Crystal record: Co3AlGa2 (P-3m1)

Co3AlGa2 was derived from CoAl (Pm-3m) by replacing 66.7% of the Al by Ga in an ordered pattern.

VASP relaxed the cell in r2SCAN, with PBE PAW potentials (Al, Co, Ga_d), a 450 eV cutoff, Gaussian smearing of 0.1 eV. A copy was also relaxed with PBEsol (VASP).

Computing times, on virtual CPUs of a shared AMD EPYC server
Method | k-points | One run
r2SCAN (VASP) | 11×11×8 | not given
PBEsol (VASP) | 11×11×8 | not given
RPA@r2SCAN (VASP) | n/a | not given
PBEsol+DMFT (w2dynamics) | 14×14×10 | 12 min on 8 CPUs
One run is the wall time to compute the 6-atom cell from scratch, at fixed geometry with those k-points, plus any analysis of its bands, orbitals and charges, which differs between methods. The RPA's time for a cell covers about twenty starts of its program, on the primitive cell and several k-meshes, which count as one run. DMFT's k-points and times are for primitive cells, which can have fewer atoms, and one run covers its bands and all the iterations of its loop.

The properties listed below are for a state with no moment on Co. The thermal expansion is from quasi-harmonic theory to first order, for the perfect crystal. Against 85 measured crystals, PBEsol's mean coefficient was typically 8% off in insulators and 12% in metals, mostly too low, and one time in ten a quarter off or more. The phonons were computed in supercells, with k-meshes of their own and a smearing of 0.3 eV. The heat capacity is that of harmonic phonons and any free electrons at the static lattice, with the work of expansion. Against 97 measured crystals, PBEsol's heat capacity was typically 1.5% off, and one time in ten 5% or more.

data_Co3AlGa2
_symmetry_space_group_name_H-M 'P-3m1'
_symmetry_Int_Tables_number 164
_cell_length_a 4.009
_cell_length_b 4.009
_cell_length_c 4.914
_cell_angle_alpha 90
_cell_angle_beta 90
_cell_angle_gamma 120
loop_
_atom_site_label
_atom_site_fract_x
_atom_site_fract_y
_atom_site_fract_z
Al1 0 0 0.5
Ga1 0.3333 0.6667 0.1717
Co1 0.6667 0.3333 0.3316
Co2 0 0 0

Property | Method and value
Formation energy (eV/atom) | r2SCAN gives −0.324, PBEsol gives −0.441
Volume per atom (Å³) | r2SCAN gives 11.40, PBEsol gives 11.37
Mean linear thermal expansion coefficient at 300 K (10⁻⁶/K) | PBEsol gives 10.68
Heat capacity at constant pressure at 300 K (J/(K·mol of atoms)) | PBEsol gives 23.3

It has no band gap in r2SCAN, and the states at the Fermi level are mainly Co d. Dynamical mean-field theory (PBEsol+DMFT in w2dynamics; U = 7.3 eV and J = 0.88 eV on Co d) describes the paramagnet at 600 K. Such results depend on U and J. The paramagnet is a Fermi liquid. It has a mass enhancement of 1.5 and no large unscreened d moment.

At 0 K, PBEsol finds no imaginary vibration at the zone centre. The RPA's numerical error is about 5 meV per atom in a crystal with a clear gap and 15 in one without, or at times three times that, so it doesn't resolve smaller differences. Its formation energies count from magnetic elements whose own energies can be 0.1 to 0.2 eV per atom off. In RPA@r2SCAN (VASP), at the r2SCAN geometry, this crystal's formation energy from the elements is −0.331 eV/atom, and its energy of mixing from CoAl and CoGa in the Pm-3m structure is −2.8 meV/atom.